Relaxed structures: In2GaP3

Films of In2GaP3 with (010) faces were cut to different thicknesses. Each has the bulk's composition, and bare surfaces. Indices refer to the conventional cell of the ordered crystal (Imm2). On the cubic axes of the simpler crystal in which Ga and In aren't told apart, (010) is of the type {110}. The in-plane lattice was held at the bulk's, and all atoms relaxed.

The (010) surface of In2GaP3 (Imm2), 6.1 Å film, relaxed in LDA (CP2K):
6
Lattice="4.0178 0 0 0 5.7055 0 0 0 16.9845" pbc="T T F"
P 0 1.302 6.342
In 2.009 2.678 6.842
Ga 0 0.263 8.492
P 2.009 4.615 8.492
In 2.009 2.678 10.143
P 0 1.302 10.643

The (010) surface of In2GaP3 (Imm2), 12.1 Å film, relaxed in LDA (CP2K):
12
Lattice="4.0178 0 0 0 5.7055 0 0 0 23.0586" pbc="T T F"
P 0 1.253 6.362
In 2.009 2.564 6.988
Ga 0 0.112 8.414
P 2.009 4.527 8.531
P 0 1.43 10.384
In 2.009 2.951 10.542
In 0 0.098 12.517
P 2.009 4.283 12.675
P 0 1.674 14.527
Ga 2.009 2.965 14.644
In 0 5.417 16.071
P 2.009 4.106 16.697

The (010) surface of In2GaP3 (Imm2), 18.2 Å film, relaxed in LDA (CP2K):
18
Lattice="4.0178 0 0 0 5.7055 0 0 0 29.1328" pbc="T T F"
P 0 1.221 6.385
In 2.009 2.536 7.001
Ga 0 0.087 8.444
P 2.009 4.5 8.544
P 0 1.393 10.421
In 2.009 2.913 10.541
In 0 0.07 12.571
P 2.009 4.267 12.662
P 0 1.628 14.566
Ga 2.009 2.911 14.566
P 2.009 4.267 16.471
In 0 0.07 16.562
In 2.009 2.913 18.591
P 0 1.393 18.712
P 2.009 4.5 20.589
Ga 0 0.087 20.689
In 2.009 2.536 22.132
P 0 1.221 22.747
